Relaxed structures: HfTi3N4

In HfTi3N4, one Ti atom in 12 (site 2 of 2) was replaced by Sn or W. All runs used one cell of 32 atoms, in which the atoms and the lattice relaxed.

Sn substituting for Ti (site 2 of 2) in HfTi3N4 (R-3m), 1 in 12, relaxed in PBE (VASP):
{"group": "R3m", "cell": {"a": 6.199, "c": 29.959}, "sites": [["Hf", "3a", 0, 0, 0.0014], ["Hf", "9b", 0.1691, 0.3381, 0.3347], ["N", "3a", 0, 0, 0.1264], ["N", "3a", 0, 0, 0.3776], ["N", "3a", 0, 0, 0.6227], ["N", "3a", 0, 0, 0.8739], ["N", "9b", 0.0001, 0.5, 0.6233], ["N", "9b", 0.002, 0.501, 0.1258], ["N", "9b", 0.1683, 0.3365, 0.7115], ["N", "9b", 0.1685, 0.3371, 0.2067], ["Sn", "3a", 0, 0, 0.2461], ["Ti", "3a", 0, 0, 0.4985], ["Ti", "3a", 0, 0, 0.7523], ["Ti", "9b", 0.0026, 0.5013, 0.2476], ["Ti", "9b", 0.0125, 0.5063, 0.4976], ["Ti", "9b", 0.1668, 0.3335, 0.0866]]}

W substituting for Ti (site 2 of 2) in HfTi3N4 (R-3m), 1 in 12, relaxed in PBE (VASP):
{"group": "R3m", "cell": {"a": 6.145, "c": 29.882}, "sites": [["Hf", "3a", 0, 0, 0.0007], ["Hf", "9b", 0.0013, 0.5007, 0.9997], ["N", "3a", 0, 0, 0.1262], ["N", "3a", 0, 0, 0.3777], ["N", "3a", 0, 0, 0.6222], ["N", "3a", 0, 0, 0.8739], ["N", "9b", 0.0013, 0.5006, 0.3777], ["N", "9b", 0.0072, 0.5036, 0.6224], ["N", "9b", 0.1675, 0.335, 0.4596], ["N", "9b", 0.1684, 0.3369, 0.2068], ["Ti", "3a", 0, 0, 0.4982], ["Ti", "3a", 0, 0, 0.7528], ["Ti", "9b", 0, 0.5, 0.2471], ["Ti", "9b", 0.1672, 0.3344, 0.8337], ["Ti", "9b", 0.1675, 0.3351, 0.0861], ["W", "3a", 0, 0, 0.2486]]}
